Relaxed structures: Nb2CS2

Sheets with different numbers of (0001) layers were taken from layered Nb2CS2, stacked as in the bulk. Each sheet stands free in vacuum, and its atoms and in-plane lattice relaxed.

Nb2CS2 (R-3m), relaxed in PBE+D3(BJ) (VASP):
{"group": "R-3m", "cell": {"a": 3.251, "c": 24.98}, "sites": [["C", "3a", 0, 0, 0], ["Nb", "6c", 0, 0, 0.3809], ["S", "6c", 0, 0, 0.2206]]}

A sheet of Nb2CS2 (R-3m), 1 layer, relaxed in PBE+D3(BJ) (VASP):
5
Lattice="3.248 0 0 -1.624 2.8128 0 0 0 18.6334" pbc="T T F"
S 0 1.875 6.487
Nb 1.624 0.938 8.125
C 0 0 9.317
Nb 0 1.875 10.509
S 1.624 0.938 12.147

A sheet of Nb2CS2 (R-3m), 2 layers, relaxed in PBE+D3(BJ) (VASP):
10
Lattice="3.2492 0 0 -1.6246 2.8139 0 0 0 26.9596" pbc="T T F"
S 0 1.876 6.458
Nb 1.625 0.938 8.096
C 0 0 9.284
Nb 0 1.876 10.479
S 1.625 0.938 12.106
S 0 0 14.854
Nb 0 1.876 16.48
C 1.625 0.938 17.676
Nb 0 0 18.863
S 0 1.876 20.502

A sheet of Nb2CS2 (R-3m), 3 layers, relaxed in PBE+D3(BJ) (VASP):
15
Lattice="3.2501 0 0 -1.625 2.8146 0 0 0 35.2859" pbc="T T F"
S 0 1.876 6.453
Nb 1.625 0.938 8.091
C 0 0 9.278
Nb 0 1.876 10.474
S 1.625 0.938 12.099
S 0 0 14.826
Nb 0 1.876 16.452
C 1.625 0.938 17.643
Nb 0 0 18.834
S 0 1.876 20.46
S 1.625 0.938 23.187
Nb 0 0 24.812
C 0 1.876 26.008
Nb 1.625 0.938 27.195
S 0 0 28.833
